Relaxed structures: Li2GaAlGe2

One point defect at a time was put into Li2GaAlGe2: Al-on-Ga antisite; Ga interstitial. The perfect cell has 24 atoms. Its lattice was held, and the atoms relaxed.

A neutral Al-on-Ga antisite in Li2GaAlGe2 (R3m), 24-atom cell, relaxed in PBE (GPAW):
{"group": "R3m", "cell": {"a": 8.548, "c": 20.914}, "sites": [["Al", "3a", 0, 0, 0.5003], ["Al", "3a", 0, 0, 0.9997], ["Al", "9b", 0.0004, 0.5002, 0.5002], ["Ga", "9b", 0.1667, 0.3334, 0.3333], ["Ge", "3a", 0, 0, 0.3759], ["Ge", "3a", 0, 0, 0.8751], ["Ge", "9b", 0.1668, 0.3335, 0.2075], ["Ge", "9b", 0.1677, 0.3354, 0.7088], ["Li", "3a", 0, 0, 0.2509], ["Li", "3a", 0, 0, 0.7489], ["Li", "9b", 0.0016, 0.5008, 0.2507], ["Li", "9b", 0.1674, 0.3348, 0.0825]]}

A neutral Ga interstitial in Li2GaAlGe2 (R3m), 24-atom cell, relaxed in PBE (GPAW):
{"group": "R3m", "cell": {"a": 8.548, "c": 20.914}, "sites": [["Al", "3a", 0, 0, 0.5009], ["Al", "9b", 0.0056, 0.5028, 0.5014], ["Ga", "3a", 0, 0, 0.1226], ["Ga", "3a", 0, 0, 0.9943], ["Ga", "9b", 0.1674, 0.3348, 0.3338], ["Ge", "3a", 0, 0, 0.3757], ["Ge", "3a", 0, 0, 0.8723], ["Ge", "9b", 0.1671, 0.3343, 0.2087], ["Ge", "9b", 0.1672, 0.3343, 0.7092], ["Li", "3a", 0, 0, 0.2548], ["Li", "3a", 0, 0, 0.7472], ["Li", "9b", 0.0015, 0.5007, 0.2513], ["Li", "9b", 0.1737, 0.3475, 0.0814]]}
